Computed properties of Ni3As2Te2 (C2/m)

Ni3As2Te2 was derived from Ni3Bi2Te2 (C2/m) by replacing Bi by As.

The geometry is from r2SCAN (VASP, 450 eV cutoff) under symmetry constraints. Values from PBEsol (GPAW) and the machine-learned potential PET-OMat-S follow a separate relaxation.

Computing times, on virtual CPUs of a shared Intel Xeon server
Method | k-points | One run
r2SCAN (VASP) | 11×11×7 | not given
PBEsol (GPAW) | 11×11×7 | 5.3 min on 8 CPUs
MS-B86bl (VASP) | 11×11×7 | not given
PET-OMat-S | n/a | under 1 s on 1 CPU
PBEsol+DMFT (w2dynamics) | 10×10×10 | not given
One run is the wall time to compute the 7-atom cell from scratch, at fixed geometry with those k-points, plus any analysis of its bands, orbitals and charges, which differs between methods. DMFT's k-points and times are for primitive cells, which can have fewer atoms, and one run covers its bands and all the iterations of its loop.

The properties listed below are for a state with no moment on Ni. The density of states is a broadened average over interpolated bands, and can be 20% or more from the value at the Fermi level itself. A review of the runs doubts the density of states, as the average over energy may be far from the value at the Fermi level itself, and can even change the other way.

The crystal is monoclinic (C2/m). Its primitive cell in fractional coordinates:
a, b, c = 6.442, 6.442, 6.563 Å; α, β, γ = 123.29°, 123.29°, 33.58°
Ni 0 0 0
Ni 0.2564 0.2564 0.2646
Ni 0.7436 0.7436 0.7354
Te 0.1185 0.1185 0.773
Te 0.8815 0.8815 0.227
As 0.3613 0.3613 0.7068
As 0.6387 0.6387 0.2932

Property | r2SCAN | PBEsol | PET-OMat-S
Formation energy (eV/atom) | −0.217 | −0.259 | −0.210
Volume per atom (Å³) | 17.63 | 17.14 | 17.94
Bulk modulus (GPa) | n/a | n/a | 93
Density of states at E_F (states/eV per atom) | 0.53 | 0.55 | n/a

It has no band gap in r2SCAN. Dynamical mean-field theory (PBEsol+DMFT in w2dynamics; U = 8.5 eV and J = 0.93 eV on Ni d; a static U of 2 eV on As p and 2 eV on Te p) describes the paramagnet at 600 K. Such results depend on U and J, and some true Mott insulators stay metals. The paramagnet is a Fermi liquid. It has a mass enhancement of 1.2 and no large unscreened d moment.

At 0 K, PET-OMat-S finds no imaginary vibration in a supercell of 56 atoms.